Computed properties of Au7Cu (Fmmm)

Au7Cu was derived from Ag7Cu (Fmmm) by replacing Ag by Au.

Our DFT code relaxed the cell in r2SCAN, with our DFT code's soft PAW datasets, plane waves to 500 eV, Gaussian smearing of 0.1 eV. A copy was also relaxed with PBEsol (our DFT code) and the machine-learned potential PET-OMAD-S.

Computing times, on virtual CPUs of a shared Intel Xeon server
Method | k-points | One run
r2SCAN (our DFT code) | 8×8×8 | 2.7 min on 1 CPU
PBEsol (our DFT code) | 8×8×8 | 1.8 min on 1 CPU
SCAN+rVV10 (VASP) | 8×8×8 | not given
HSE06 (our DFT code) | 7×7×7 | 89 s on 8 CPUs
PET-OMAD-S | n/a | under 1 s on 1 CPU
One run is the wall time to compute the 8-atom cell from scratch, at fixed geometry with those k-points, plus any analysis of its bands, orbitals and charges, which differs between methods.

The density of states is a broadened average over interpolated bands, and can be 20% or more from the value at the Fermi level itself.

Property | r2SCAN | PBEsol | PET-OMAD-S
Formation energy (eV/atom) | −0.004 | −0.003 | −0.004
Volume per atom (Å³) | 16.89 | 16.41 | 16.33
Bulk modulus (GPa) | n/a | 173 | 162
Density of states at E_F (states/eV per atom) | 0.27 | 0.28 | n/a
Shear modulus (GPa) | n/a | 24 | 22
Debye temperature from elasticity (K) | n/a | 152 | 146
Highest phonon at Γ (cm⁻¹) | 149 | 160 | 157

It has no band gap in r2SCAN. It has none in HSE06 either.

At 0 K, r2SCAN finds no imaginary vibration at the zone centre.

The crystal is orthorhombic (Fmmm). Its primitive cell in POSCAR format:
Au7Cu
1.0
0 4.0685 5.7329
2.8957 0 5.7329
2.8957 4.0685 0
Cu Au
1 7
Direct
0 0 0
0.5 0.5 0.5
0.2432 0.2432 0.7568
0.7568 0.7568 0.2432
0.122 0.122 0.378
0.878 0.878 0.622
0.378 0.378 0.122
0.622 0.622 0.878